Relaxed structures: Ni3Sn2S2

In Ni3Sn2S2, every Sn atom was replaced by Ti, In or Hf. Each began in the structure of Ni3Sn2S2, and the atoms and the lattice relaxed within its symmetry.

Ni3Ti2S2 (R-3m), unstable to distortion according to a learned potential, relaxed in PBE (VASP):
{"group": "R-3m", "cell": {"a": 5.115, "c": 12.641}, "sites": [["Ni", "9e", 0, 0.5, 0], ["S", "6c", 0, 0, 0.2034], ["Ti", "3a", 0, 0, 0], ["Ti", "3b", 0, 0, 0.5]]}

Ni3Ti2S2 (R-3m), unstable to distortion according to a learned potential, relaxed in r2SCAN (our DFT code):
{"group": "R-3m", "cell": {"a": 5.097, "c": 12.531}, "sites": [["Ni", "9e", 0, 0.5, 0], ["S", "6c", 0, 0, 0.2052], ["Ti", "3a", 0, 0, 0], ["Ti", "3b", 0, 0, 0.5]]}

Ni3In2S2 (R-3m), relaxed in PBEsol (our DFT code):
{"group": "R-3m", "cell": {"a": 5.32, "c": 13.394}, "sites": [["In", "3a", 0, 0, 0], ["In", "3b", 0, 0, 0.5], ["Ni", "9e", 0, 0.5, 0], ["S", "6c", 0, 0, 0.2215]]}

Ni3Hf2S2 (R-3m), relaxed in PBE (VASP):
{"group": "R-3m", "cell": {"a": 5.206, "c": 13.21}, "sites": [["Hf", "3a", 0, 0, 0], ["Hf", "3b", 0, 0, 0.5], ["Ni", "9e", 0, 0.5, 0], ["S", "6c", 0, 0, 0.2052]]}

Ni3Hf2S2 (R-3m), relaxed in r2SCAN (our DFT code):
{"group": "R-3m", "cell": {"a": 5.201, "c": 13.069}, "sites": [["Hf", "3a", 0, 0, 0], ["Hf", "3b", 0, 0, 0.5], ["Ni", "9e", 0, 0.5, 0], ["S", "6c", 0, 0, 0.2076]]}

Ni3Ti2S2 (R-3m), held on the lattice of Ni3Sn2S2, spin-polarized, relaxed in PBEsol (our DFT code):
{"group": "R-3m", "cell": {"a": 5.424, "c": 13.029}, "sites": [["Ni", "9e", 0, 0.5, 0], ["S", "6c", 0, 0, 0.2146], ["Ti", "3a", 0, 0, 0], ["Ti", "3b", 0, 0, 0.5]]}

Ni3Ti2S2 (R-3m), held on the lattice of Ni3Sn2S2, spin-polarized, relaxed in PBE (VASP) (doubtful):
{"group": "R-3m", "cell": {"a": 5.549, "c": 13.199}, "sites": [["Ni", "9e", 0, 0.5, 0], ["S", "6c", 0, 0, 0.2175], ["Ti", "3a", 0, 0, 0], ["Ti", "3b", 0, 0, 0.5]]}
